Relaxed structures: BaZrO3

The amount of N in BaZrO3 was varied, by putting it in place of one O atom in cells of 40, 20 and 10 atoms. In each cell the atoms and the lattice relaxed.

N substituting for O in BaZrO3 (Pm-3m), 4.17% N, spin-polarized, relaxed in PBEsol (VASP):
{"group": "P4/mmm", "cell": {"a": 8.385, "c": 8.405}, "sites": [["Ba", "4j", 0.2506, 0.2506, 0], ["Ba", "4k", 0.2504, 0.2504, 0.5], ["N", "1b", 0, 0, 0.5], ["O", "1a", 0, 0, 0], ["O", "1c", 0.5, 0.5, 0], ["O", "1d", 0.5, 0.5, 0.5], ["O", "2e", 0, 0.5, 0.5], ["O", "2f", 0, 0.5, 0], ["O", "8s", 0, 0.2505, 0.2472], ["O", "8t", 0.2501, 0.5, 0.2501], ["Zr", "2g", 0, 0, 0.2487], ["Zr", "2h", 0.5, 0.5, 0.2501], ["Zr", "4i", 0, 0.5, 0.2497]]}
